Relaxed structures: NbTi2Si3C6

In NbTi2Si3C6, every Nb atom was replaced by V or Ta. Each began in the structure of NbTi2Si3C6, and the atoms and the lattice relaxed within its symmetry.

NbTi2Si3C6 (P3m1), relaxed in PBEsol (VASP):
{"group": "P3m1", "cell": {"a": 3.188, "c": 16.08}, "sites": [["C", "1a", 0, 0, 0.3688], ["C", "1a", 0, 0, 0.8848], ["C", "1b", "1/3", "2/3", 0.0353], ["C", "1b", "1/3", "2/3", 0.6997], ["C", "1c", "2/3", "1/3", 0.2148], ["C", "1c", "2/3", "1/3", 0.5447], ["Nb", "1b", "1/3", "2/3", 0.8317], ["Si", "1a", 0, 0, 0.0048], ["Si", "1c", "2/3", "1/3", 0.334], ["Si", "1c", "2/3", "1/3", 0.6622], ["Ti", "1a", 0, 0, 0.4976], ["Ti", "1b", "1/3", "2/3", 0.1679]]}

NbTi2Si3C6 (P3m1), relaxed in LDA (GPAW):
{"group": "P3m1", "cell": {"a": 3.166, "c": 15.957}, "sites": [["C", "1a", 0, 0, 0.3688], ["C", "1a", 0, 0, 0.8844], ["C", "1b", "1/3", "2/3", 0.035], ["C", "1b", "1/3", "2/3", 0.7001], ["C", "1c", "2/3", "1/3", 0.2147], ["C", "1c", "2/3", "1/3", 0.5448], ["Nb", "1b", "1/3", "2/3", 0.8318], ["Si", "1a", 0, 0, 0.0047], ["Si", "1c", "2/3", "1/3", 0.334], ["Si", "1c", "2/3", "1/3", 0.6625], ["Ti", "1a", 0, 0, 0.4976], ["Ti", "1b", "1/3", "2/3", 0.1677]]}

VTi2Si3C6 (P3m1), relaxed in PBEsol (VASP):
{"group": "P3m1", "cell": {"a": 3.155, "c": 15.786}, "sites": [["C", "1a", 0, 0, 0.3703], ["C", "1a", 0, 0, 0.8743], ["C", "1b", "1/3", "2/3", 0.0287], ["C", "1b", "1/3", "2/3", 0.7086], ["C", "1c", "2/3", "1/3", 0.2132], ["C", "1c", "2/3", "1/3", 0.5511], ["Si", "1a", 0, 0, 0.9965], ["Si", "1c", "2/3", "1/3", 0.3342], ["Si", "1c", "2/3", "1/3", 0.6706], ["Ti", "1a", 0, 0, 0.5014], ["Ti", "1b", "1/3", "2/3", 0.1638], ["V", "1b", "1/3", "2/3", 0.8336]]}

TaTi2Si3C6 (P3m1), relaxed in r2SCAN (VASP):
{"group": "P3m1", "cell": {"a": 3.204, "c": 16.121}, "sites": [["C", "1a", 0, 0, 0.3686], ["C", "1a", 0, 0, 0.8843], ["C", "1b", "1/3", "2/3", 0.0349], ["C", "1b", "1/3", "2/3", 0.6997], ["C", "1c", "2/3", "1/3", 0.215], ["C", "1c", "2/3", "1/3", 0.5452], ["Si", "1a", 0, 0, 0.0038], ["Si", "1c", "2/3", "1/3", 0.3338], ["Si", "1c", "2/3", "1/3", 0.6624], ["Ta", "1b", "1/3", "2/3", 0.832], ["Ti", "1a", 0, 0, 0.4982], ["Ti", "1b", "1/3", "2/3", 0.1684]]}

TaTi2Si3C6 (P3m1), relaxed in PBEsol (VASP):
{"group": "P3m1", "cell": {"a": 3.191, "c": 16.073}, "sites": [["C", "1a", 0, 0, 0.3688], ["C", "1a", 0, 0, 0.8844], ["C", "1b", "1/3", "2/3", 0.035], ["C", "1b", "1/3", "2/3", 0.6999], ["C", "1c", "2/3", "1/3", 0.2148], ["C", "1c", "2/3", "1/3", 0.5447], ["Si", "1a", 0, 0, 0.0049], ["Si", "1c", "2/3", "1/3", 0.3341], ["Si", "1c", "2/3", "1/3", 0.6621], ["Ta", "1b", "1/3", "2/3", 0.8317], ["Ti", "1a", 0, 0, 0.4977], ["Ti", "1b", "1/3", "2/3", 0.1682]]}

TaTi2Si3C6 (P3m1), relaxed in LDA (GPAW):
{"group": "P3m1", "cell": {"a": 3.169, "c": 15.952}, "sites": [["C", "1a", 0, 0, 0.3689], ["C", "1a", 0, 0, 0.884], ["C", "1b", "1/3", "2/3", 0.0347], ["C", "1b", "1/3", "2/3", 0.7004], ["C", "1c", "2/3", "1/3", 0.2147], ["C", "1c", "2/3", "1/3", 0.5448], ["Si", "1a", 0, 0, 0.0049], ["Si", "1c", "2/3", "1/3", 0.3341], ["Si", "1c", "2/3", "1/3", 0.6624], ["Ta", "1b", "1/3", "2/3", 0.8318], ["Ti", "1a", 0, 0, 0.4976], ["Ti", "1b", "1/3", "2/3", 0.1679]]}
